Trigonal Pt5S3Se7 from first principles

The starting structure is that of PtSe2 (P-3m1), with 3/10 of the Se replaced by S in one ordered arrangement.

Method
rev-vdW-DF2: plane-wave DFT (VASP), gave the structure
r2SCAN+rVV10: meta-GGA DFT (VASP), at the rev-vdW-DF2 geometry

Computing times, on virtual CPUs of a shared Intel Xeon server
Method | k-points | One run
rev-vdW-DF2 (VASP) | 9×9×1 | 5.3 min on 6 CPUs
r2SCAN+rVV10 (VASP) | 9×9×1 | 38 min on 1 CPU
One run is the wall time to compute the 15-atom cell from scratch, at fixed geometry with those k-points, plus any analysis of its bands, orbitals and charges, which differs between methods.

The formation energy's elemental references include the S8 molecule. The density of states is a broadened average over interpolated bands, and can be 20% or more from the value at the Fermi level itself.

Structure
The crystal is trigonal (P3m1). Its primitive cell in extended XYZ format, in Å:
15
Lattice="3.7201 0 0 -1.8601 -3.2217 0 0 0 -24.8236" pbc="T T T"
S 1.86 -1.074 -8.495
S 0 -2.148 -1.458
S 1.86 -1.074 -3.679
Se 0 -2.148 -21.302
Se 1.86 -1.074 -23.797
Se 0 -2.148 -16.153
Se 1.86 -1.074 -18.642
Se 0 -2.148 -10.987
Se 1.86 -1.074 -13.492
Se 0 -2.148 -6.157
Pt 0 0 -0.278
Pt 0 0 -19.972
Pt 0 0 -14.822
Pt 0 0 -9.676
Pt 0 0 -4.854

Properties
Formation energy (eV/atom): rev-vdW-DF2 gives −0.394
Density of states within 0.4 eV of E_F (states/eV per atom): rev-vdW-DF2 gives 0.28, r2SCAN+rVV10 gives 0.24